Relaxed structures: PdGeS2Se

In PdGeS2Se, one S atom in 12 (2-fold site) was replaced by O, P or Te. All runs used one cell of 30 atoms, in which the atoms and the lattice relaxed.

PdGeS2Se (C2/m), relaxed in rVV10:
{"group": "C2/m", "cell": {"a": 14.506, "b": 3.572, "c": 9.343, "beta": 107.25}, "sites": [["Ge", "4i", 0.0864, 0.5, 0.8156], ["Pd", "4i", 0.1186, 0, 0.4817], ["S", "4i", 0.1314, 0, 0.9739], ["S", "4i", 0.177, 0.5, 0.6542], ["Se", "4i", 0.0889, 0.5, 0.2889]]}

O substituting for S (2-fold site) in PdGeS2Se (C2/m), 1 in 12, relaxed in r2SCAN+rVV10:
30
Lattice="-7.1649 5.1851 0.0865 7.1649 5.1851 -0.0865 2.7046 0 -8.9632" pbc="T T T"
S 7.887 5.171 -8.713
S 0.767 3.457 -8.634
S 0.722 6.927 -8.626
Ge 0.955 1.722 -7.234
Ge 0.955 5.191 -7.234
Ge 0.965 8.642 -7.222
Se 3.167 1.718 -6.368
Se 3.167 5.195 -6.368
Se 3.174 8.642 -6.337
S 6.422 3.457 -5.877
S 6.406 6.903 -5.9
S -0.759 5.196 -5.814
Pd 3.107 3.457 -4.667
Pd 3.083 6.911 -4.631
Pd -4.082 5.188 -4.545
Pd 6.807 5.187 -4.354
Pd -0.409 3.457 -4.291
Pd -0.358 6.912 -4.268
S 3.474 5.163 -3.121
S -3.716 3.457 -3.01
S -3.691 6.936 -3.035
Se -0.464 1.746 -2.569
Se -0.464 5.168 -2.569
Se -0.447 8.642 -2.557
Ge 1.75 1.859 -1.719
Ge 1.75 5.055 -1.719
Ge 1.75 8.642 -1.651
O 1.885 3.457 -0.894
S 1.965 6.822 -0.303
S -5.2 5.277 -0.216

O substituting for S (2-fold site) in PdGeS2Se (C2/m), 1 in 12, relaxed in rVV10:
30
Lattice="-7.2503 5.2911 0.0764 7.2503 5.2911 -0.0764 2.7245 0 -8.941" pbc="T T T"
S 7.967 5.278 -8.769
S 0.77 3.527 -8.7
S 0.717 7.068 -8.692
Ge 0.961 1.758 -7.274
Ge 0.961 5.297 -7.274
Ge 0.962 8.819 -7.263
Se 3.229 1.758 -6.384
Se 3.229 5.297 -6.384
Se 3.228 8.819 -6.352
S 6.466 3.527 -5.883
S 6.458 7.044 -5.903
S -0.792 5.301 -5.827
Pd 3.159 3.527 -4.654
Pd 3.131 7.051 -4.621
Pd -4.119 5.295 -4.544
Pd -0.437 3.527 -4.284
Pd 6.863 5.293 -4.336
Pd -0.387 7.053 -4.26
S 3.53 5.269 -3.086
S -3.751 3.527 -2.989
S -3.72 7.077 -3.01
Se -0.498 1.781 -2.536
Se -0.498 5.273 -2.536
Se -0.487 8.819 -2.524
Ge 1.769 1.899 -1.655
Ge 1.769 5.156 -1.655
Ge 1.764 8.819 -1.587
O 1.909 3.527 -0.796
S 1.982 6.962 -0.208
S -5.268 5.384 -0.131

P substituting for S (2-fold site) in PdGeS2Se (C2/m), 1 in 12, spin-polarized, relaxed in r2SCAN+rVV10:
30
Lattice="-7.1221 5.2744 0.0453 7.1221 5.2744 -0.0453 2.6457 0 -8.9399" pbc="T T T"
S 7.805 5.266 -8.663
S 0.765 3.516 -8.635
S 0.683 7.041 -8.617
Ge 0.918 1.756 -7.239
Ge 0.918 5.276 -7.239
Ge 0.934 8.791 -7.227
Se 3.117 1.754 -6.345
Se 3.117 5.278 -6.345
Se 3.136 8.791 -6.349
S 6.34 7.042 -5.851
S 6.348 3.516 -5.848
S -0.782 5.265 -5.806
Pd 3.027 3.516 -4.656
Pd 3.042 7.034 -4.656
Pd -4.08 5.273 -4.611
Pd -0.391 3.516 -4.288
Pd 6.727 5.277 -4.345
Pd -0.395 7.03 -4.3
S -3.694 3.516 -3.108
S 3.408 5.274 -3.147
S -3.714 7.033 -3.102
Se -0.477 1.754 -2.604
Se -0.477 5.279 -2.604
Se -0.484 8.791 -2.618
Ge 1.721 1.771 -1.675
Ge 1.721 5.262 -1.675
Ge 1.718 8.791 -1.727
S -5.183 5.249 -0.3
S 1.939 7.058 -0.345
P 1.977 3.516 -0.172

P substituting for S (2-fold site) in PdGeS2Se (C2/m), 1 in 12, spin-polarized, relaxed in rVV10:
30
Lattice="-7.2119 5.3807 0.0204 7.2119 5.3807 -0.0204 2.648 0 -8.9162" pbc="T T T"
S 0.744 3.587 -8.707
S 7.867 5.37 -8.706
S 0.655 7.185 -8.686
Ge 0.895 1.792 -7.282
Ge 0.895 5.382 -7.282
Ge 0.923 8.968 -7.267
Se 3.153 1.793 -6.364
Se 3.153 5.381 -6.364
Se 3.181 8.968 -6.366
S 6.392 3.587 -5.83
S -0.835 5.371 -5.813
S 6.377 7.184 -5.833
Pd 3.06 3.587 -4.647
Pd -4.131 5.38 -4.628
Pd 3.081 7.175 -4.648
Pd -0.427 3.587 -4.274
Pd 6.781 5.384 -4.307
Pd -0.431 7.171 -4.286
S -3.732 3.587 -3.104
S 3.457 5.381 -3.117
S -3.755 7.174 -3.096
Se -0.513 1.788 -2.565
Se -0.513 5.386 -2.565
Se -0.52 8.968 -2.579
Ge 1.738 8.968 -1.665
Ge 1.741 1.815 -1.601
Ge 1.741 5.36 -1.601
S 1.964 7.202 -0.256
S -5.248 5.353 -0.235
P 2.027 3.587 -0.069

Te substituting for S (2-fold site) in PdGeS2Se (C2/m), 1 in 12, relaxed in r2SCAN+rVV10:
30
Lattice="-7.1754 5.3103 0.0324 7.1754 5.3103 -0.0324 2.6453 0 -9.1025" pbc="T T T"
S 0.648 3.54 -8.682
S 7.911 5.323 -8.728
S 0.735 7.068 -8.695
Ge 0.928 1.776 -7.316
Ge 0.928 5.304 -7.316
Ge 0.966 8.851 -7.328
Se 3.129 1.77 -6.408
Se 3.129 5.31 -6.408
Se 3.162 8.851 -6.443
S 6.427 3.54 -5.932
S -0.778 5.308 -5.882
S 6.398 7.083 -5.914
Pd 3.044 3.54 -4.728
Pd -4.117 5.304 -4.715
Pd 3.059 7.087 -4.747
Pd -0.405 3.54 -4.373
Pd 6.755 5.309 -4.421
Pd -0.42 7.082 -4.389
S -3.734 3.54 -3.214
S 3.405 5.327 -3.235
S -3.771 7.063 -3.203
Se -0.51 1.755 -2.7
Se -0.51 5.326 -2.7
Se -0.497 8.851 -2.704
Ge 1.694 1.691 -1.801
Ge 1.694 5.389 -1.801
Ge 1.717 8.851 -1.839
S -5.23 5.252 -0.409
S 1.946 7.139 -0.442
Te 1.977 3.54 -0.066

Te substituting for S (2-fold site) in PdGeS2Se (C2/m), 1 in 12, relaxed in rVV10:
30
Lattice="-7.2635 5.418 0.0294 7.2635 5.418 -0.0294 2.6742 0 -9.0665" pbc="T T T"
Te 4.685 3.612 -9.029
S 8.008 5.429 -8.791
S 0.744 7.213 -8.761
S 0.654 3.612 -8.749
Ge 0.937 1.811 -7.355
Ge 0.937 5.413 -7.355
Ge 0.993 9.03 -7.364
Se 3.19 1.8 -6.407
Se 3.19 5.424 -6.407
Se 3.238 9.03 -6.444
S 6.502 3.612 -5.935
S -0.808 5.416 -5.895
S 6.456 7.226 -5.924
Pd 3.096 3.612 -4.707
Pd -4.149 5.409 -4.69
Pd 3.115 7.233 -4.719
Pd -0.436 3.612 -4.362
Pd 6.818 5.418 -4.404
Pd -0.445 7.224 -4.375
S -3.757 3.612 -3.161
S 3.459 5.435 -3.189
S -3.804 7.207 -3.16
Se -0.556 1.792 -2.661
Se -0.556 5.432 -2.661
Se -0.531 9.03 -2.664
Ge 1.738 9.03 -1.766
Ge 1.704 1.724 -1.734
Ge 1.704 5.5 -1.734
S -5.299 5.359 -0.317
S 1.964 7.283 -0.346
